Relaxed structures: ZnO

In ZnO, a fraction x of the O atoms was replaced by S. Every composition used one cell of 16 atoms with 8 of these sites, and the atoms and the lattice relaxed.

Zn8SO7 (P3m1), relaxed in r2SCAN:
{"group": "P3m1", "cell": {"a": 6.607, "c": 5.337}, "sites": [["O", "1b", "1/3", "2/3", 0.8837], ["O", "3d", 0.0039, 0.5019, 0.3808], ["O", "3d", 0.3459, 0.173, 0.8789], ["S", "1a", 0, 0, 0.367], ["Zn", "1a", 0, 0, 0.9381], ["Zn", "1b", "1/3", "2/3", 0.5067], ["Zn", "3d", 0.0021, 0.501, 0.0078], ["Zn", "3d", 0.366, 0.183, 0.5113]]}

Zn8SO7 (P3m1), relaxed in PBEsol:
{"group": "P3m1", "cell": {"a": 6.593, "c": 5.333}, "sites": [["O", "1b", "1/3", "2/3", 0.8837], ["O", "3d", 0.0043, 0.5021, 0.3804], ["O", "3d", 0.3458, 0.1729, 0.8789], ["S", "1a", 0, 0, 0.3662], ["Zn", "1a", 0, 0, 0.9386], ["Zn", "1b", "1/3", "2/3", 0.5075], ["Zn", "3d", 0.0022, 0.5011, 0.008], ["Zn", "3d", 0.3656, 0.1828, 0.5113]]}

Zn8SO7 (P3m1), relaxed in HSE06:
{"group": "P3m1", "cell": {"a": 6.64, "c": 5.35}, "sites": [["O", "1b", "1/3", "2/3", 0.8843], ["O", "3d", 0.0032, 0.5016, 0.3814], ["O", "3d", 0.3457, 0.1728, 0.8789], ["S", "1a", 0, 0, 0.3673], ["Zn", "1a", 0, 0, 0.9369], ["Zn", "1b", "1/3", "2/3", 0.5064], ["Zn", "3d", 0.0019, 0.5009, 0.0075], ["Zn", "3d", 0.3658, 0.1829, 0.5111]]}

Zn2SO (Pmc21), relaxed in r2SCAN:
{"group": "Pmc2_1", "cell": {"a": 3.539, "b": 6.026, "c": 5.735}, "sites": [["O", "2b", 0.5, 0.1627, 0.3793], ["S", "2a", 0, 0.3191, 0.8743], ["Zn", "2a", 0, 0.3049, 0.4684], ["Zn", "2b", 0.5, 0.132, 0.0361]]}

Zn2SO (Pmc21), relaxed in PBEsol:
{"group": "Pmc2_1", "cell": {"a": 3.523, "b": 6.006, "c": 5.715}, "sites": [["O", "2b", 0.5, 0.1621, 0.3793], ["S", "2a", 0, 0.3206, 0.8741], ["Zn", "2a", 0, 0.3046, 0.4694], ["Zn", "2b", 0.5, 0.1336, 0.0353]]}

Zn2SO (Pmc21), relaxed in HSE06:
{"group": "Pmc2_1", "cell": {"a": 3.55, "b": 6.08, "c": 5.754}, "sites": [["O", "2b", 0.5, 0.1611, 0.3793], ["S", "2a", 0, 0.3204, 0.875], ["Zn", "2a", 0, 0.3042, 0.468], ["Zn", "2b", 0.5, 0.1318, 0.0357]]}

Zn4S3O (P63mc), relaxed in r2SCAN:
{"group": "P6_3mc", "cell": {"a": 7.32, "c": 5.985}, "sites": [["O", "2b", "1/3", "2/3", 0.3786], ["S", "6c", 0.1703, 0.3405, 0.8761], ["Zn", "2b", "1/3", "2/3", 0.046], ["Zn", "6c", 0.1827, 0.3654, 0.4877]]}

Zn4S3O (P63mc), relaxed in PBEsol:
{"group": "P6_3mc", "cell": {"a": 7.282, "c": 5.956}, "sites": [["O", "2b", "1/3", "2/3", 0.3787], ["S", "6c", 0.1702, 0.3403, 0.876], ["Zn", "2b", "1/3", "2/3", 0.0455], ["Zn", "6c", 0.1823, 0.3646, 0.488]]}

Zn4S3O (P63mc), relaxed in HSE06:
{"group": "P6_3mc", "cell": {"a": 7.367, "c": 6.011}, "sites": [["O", "2b", "1/3", "2/3", 0.3786], ["S", "6c", 0.1703, 0.3405, 0.8765], ["Zn", "2b", "1/3", "2/3", 0.0462], ["Zn", "6c", 0.183, 0.366, 0.4872]]}
